Relaxed structures: PdAu4Cu3Sn4

Hydrostatic pressure was applied to PdAu4Cu3Sn4. The atoms and the lattice relaxed at each pressure.

PdAu4Cu3Sn4 (C2/m), relaxed in r2SCAN (our DFT code):
{"group": "C2/m", "cell": {"a": 5.807, "b": 13.018, "c": 5.823, "beta": 93.26}, "sites": [["Au", "8j", 0.2375, 0.135, 0.2598], ["Cu", "2a", 0, 0, 0], ["Cu", "2c", 0, 0, 0.5], ["Cu", "2d", 0, 0.5, 0.5], ["Pd", "2b", 0, 0.5, 0], ["Sn", "8j", 0.2437, 0.3458, 0.2459]]}

PdAu4Cu3Sn4 (C2/m), relaxed in LDA (our DFT code):
{"group": "C2/m", "cell": {"a": 5.702, "b": 12.853, "c": 5.715, "beta": 93.25}, "sites": [["Au", "8j", 0.2373, 0.1338, 0.2598], ["Cu", "2a", 0, 0, 0], ["Cu", "2c", 0, 0, 0.5], ["Cu", "2d", 0, 0.5, 0.5], ["Pd", "2b", 0, 0.5, 0], ["Sn", "8j", 0.2432, 0.3447, 0.2457]]}

PdAu4Cu3Sn4 (C2/m), relaxed in r2SCAN+D3(BJ)-ATM (our DFT code):
{"group": "C2/m", "cell": {"a": 5.779, "b": 13.004, "c": 5.784, "beta": 93.22}, "sites": [["Au", "8j", 0.2378, 0.1353, 0.2598], ["Cu", "2a", 0, 0, 0], ["Cu", "2c", 0, 0, 0.5], ["Cu", "2d", 0, 0.5, 0.5], ["Pd", "2b", 0, 0.5, 0], ["Sn", "8j", 0.2438, 0.3456, 0.2457]]}

PdAu4Cu3Sn4 (C2/m), relaxed in PBEsol (SIESTA):
{"group": "C2/m", "cell": {"a": 5.765, "b": 13.071, "c": 5.773, "beta": 93.39}, "sites": [["Au", "8j", 0.2382, 0.132, 0.2591], ["Cu", "2a", 0, 0, 0], ["Cu", "2c", 0, 0, 0.5], ["Cu", "2d", 0, 0.5, 0.5], ["Pd", "2b", 0, 0.5, 0], ["Sn", "8j", 0.2424, 0.3429, 0.245]]}

PdAu4Cu3Sn4 (C2/m), at 1.5 GPa, relaxed in r2SCAN (our DFT code):
{"group": "C2/m", "cell": {"a": 5.774, "b": 12.991, "c": 5.788, "beta": 93.22}, "sites": [["Au", "8j", 0.2378, 0.1354, 0.2598], ["Cu", "2a", 0, 0, 0], ["Cu", "2c", 0, 0, 0.5], ["Cu", "2d", 0, 0.5, 0.5], ["Pd", "2b", 0, 0.5, 0], ["Sn", "8j", 0.2437, 0.3456, 0.2457]]}

PdAu4Cu3Sn4 (C2/m), at 1.5 GPa, relaxed in LDA (our DFT code):
{"group": "C2/m", "cell": {"a": 5.673, "b": 12.828, "c": 5.686, "beta": 93.22}, "sites": [["Au", "8j", 0.2375, 0.1342, 0.2598], ["Cu", "2a", 0, 0, 0], ["Cu", "2c", 0, 0, 0.5], ["Cu", "2d", 0, 0.5, 0.5], ["Pd", "2b", 0, 0.5, 0], ["Sn", "8j", 0.2433, 0.3446, 0.2455]]}

PdAu4Cu3Sn4 (C2/m), at 1.5 GPa, relaxed in PBEsol (SIESTA):
{"group": "C2/m", "cell": {"a": 5.737, "b": 13.036, "c": 5.745, "beta": 93.38}, "sites": [["Au", "8j", 0.2385, 0.1323, 0.2593], ["Cu", "2a", 0, 0, 0], ["Cu", "2c", 0, 0, 0.5], ["Cu", "2d", 0, 0.5, 0.5], ["Pd", "2b", 0, 0.5, 0], ["Sn", "8j", 0.2427, 0.3428, 0.2448]]}

PdAu4Cu3Sn4 (C2/m), at 3 GPa, relaxed in r2SCAN (our DFT code):
{"group": "C2/m", "cell": {"a": 5.741, "b": 12.966, "c": 5.755, "beta": 93.15}, "sites": [["Au", "8j", 0.238, 0.1358, 0.2597], ["Cu", "2a", 0, 0, 0], ["Cu", "2c", 0, 0, 0.5], ["Cu", "2d", 0, 0.5, 0.5], ["Pd", "2b", 0, 0.5, 0], ["Sn", "8j", 0.2438, 0.3456, 0.2456]]}

PdAu4Cu3Sn4 (C2/m), at 3 GPa, relaxed in LDA (our DFT code):
{"group": "C2/m", "cell": {"a": 5.647, "b": 12.807, "c": 5.658, "beta": 93.17}, "sites": [["Au", "8j", 0.2376, 0.1347, 0.2597], ["Cu", "2a", 0, 0, 0], ["Cu", "2c", 0, 0, 0.5], ["Cu", "2d", 0, 0.5, 0.5], ["Pd", "2b", 0, 0.5, 0], ["Sn", "8j", 0.2432, 0.3446, 0.2455]]}

PdAu4Cu3Sn4 (C2/m), at 3 GPa, relaxed in PBEsol (SIESTA):
{"group": "C2/m", "cell": {"a": 5.71, "b": 12.997, "c": 5.723, "beta": 93.33}, "sites": [["Au", "8j", 0.2385, 0.1327, 0.2595], ["Cu", "2a", 0, 0, 0], ["Cu", "2c", 0, 0, 0.5], ["Cu", "2d", 0, 0.5, 0.5], ["Pd", "2b", 0, 0.5, 0], ["Sn", "8j", 0.2426, 0.3428, 0.2446]]}

PdAu4Cu3Sn4 (C2/m), at 6 GPa, relaxed in r2SCAN (our DFT code):
{"group": "C2/m", "cell": {"a": 5.686, "b": 12.913, "c": 5.699, "beta": 93.05}, "sites": [["Au", "8j", 0.2384, 0.1365, 0.2596], ["Cu", "2a", 0, 0, 0], ["Cu", "2c", 0, 0, 0.5], ["Cu", "2d", 0, 0.5, 0.5], ["Pd", "2b", 0, 0.5, 0], ["Sn", "8j", 0.2438, 0.3454, 0.2455]]}

PdAu4Cu3Sn4 (C2/m), at 6 GPa, relaxed in LDA (our DFT code):
{"group": "C2/m", "cell": {"a": 5.599, "b": 12.758, "c": 5.611, "beta": 93.07}, "sites": [["Au", "8j", 0.2378, 0.1353, 0.2596], ["Cu", "2a", 0, 0, 0], ["Cu", "2c", 0, 0, 0.5], ["Cu", "2d", 0, 0.5, 0.5], ["Pd", "2b", 0, 0.5, 0], ["Sn", "8j", 0.2432, 0.3446, 0.2454]]}

PdAu4Cu3Sn4 (C2/m), at 6 GPa, relaxed in r2SCAN+D3(BJ)-ATM (our DFT code):
{"group": "C2/m", "cell": {"a": 5.664, "b": 12.892, "c": 5.674, "beta": 93.07}, "sites": [["Au", "8j", 0.2385, 0.1366, 0.2597], ["Cu", "2a", 0, 0, 0], ["Cu", "2c", 0, 0, 0.5], ["Cu", "2d", 0, 0.5, 0.5], ["Pd", "2b", 0, 0.5, 0], ["Sn", "8j", 0.2438, 0.3452, 0.2453]]}

PdAu4Cu3Sn4 (C2/m), at 6 GPa, relaxed in PBEsol (SIESTA):
{"group": "C2/m", "cell": {"a": 5.658, "b": 12.949, "c": 5.671, "beta": 93.3}, "sites": [["Au", "8j", 0.2386, 0.1334, 0.2595], ["Cu", "2a", 0, 0, 0], ["Cu", "2c", 0, 0, 0.5], ["Cu", "2d", 0, 0.5, 0.5], ["Pd", "2b", 0, 0.5, 0], ["Sn", "8j", 0.2426, 0.3427, 0.2444]]}
